Computed properties of Pb5Ge2Si5 (Pmm2)

Pb5Ge2Si5 was built from Sn5Ge2Si5 (Pmm2; itself made from Si by substitution) by replacing Sn by Pb.

We optimised the atoms and lattice with plane-wave PBEsol in VASP, keeping the symmetry. We then ran MS2 (VASP) on the result. For comparison we relaxed it with the machine-learned potential PET-MAD-S 1.6.

Computing times, on virtual CPUs of a shared server
Method | k-points | Work | Runs | Total CPU time
PBEsol (VASP) | 8×8×2 or 10×10×3 | 4 cells of 12 atoms, relaxed | 33 | 3.6 h
MS2 (VASP) | 8×8×2 | 2 cells of 12 atoms, fixed geometry | 13 | 4.5 h
PET-MAD-S 1.6 | n/a | 4 cells of 12 atoms, relaxed, some with phonons and elastic constants | 282 | 3.3 min
This crystal was computed as one of a series. A total includes any relaxation, mostly from another method's geometry, and further runs for band edges, spin states, other properties or references, whose cells and meshes can differ.

The density of states is a broadened average over interpolated bands, and can be 20% or more from the value at the Fermi level itself.

The crystal is orthorhombic (Pmm2). Its primitive cell in extended XYZ format, in Å:
12
Lattice="4.192 0 0 0 4.3125 0 0 0 18.6975" pbc="T T T"
Si 0 0 2.824
Si 0 0 9.405
Si 2.096 0 17.163
Si 0 0 15.935
Si 0 2.156 1.661
Ge 2.096 0 4.122
Ge 2.096 2.156 12.676
Pb 0 2.156 7.856
Pb 2.096 2.156 5.757
Pb 2.096 0 11.047
Pb 0 2.156 14.351
Pb 2.096 2.156 0.041

At 0 K, PET-MAD-S 1.6 finds no imaginary vibration in a supercell of 48 atoms. In PBEsol it is unstable against its elements.

Method | Formation energy (eV/atom) | Volume per atom (Å³) | Bulk modulus (GPa) | Density of states within 0.4 eV of E_F (states/eV per atom)
PBEsol | 0.355 | 28.17 | n/a | 0.19
PET-MAD-S 1.6 | 0.327 | 28.79 | 53 | n/a
MS2 | n/a | n/a | n/a | 0.15

It has no band gap in PBEsol.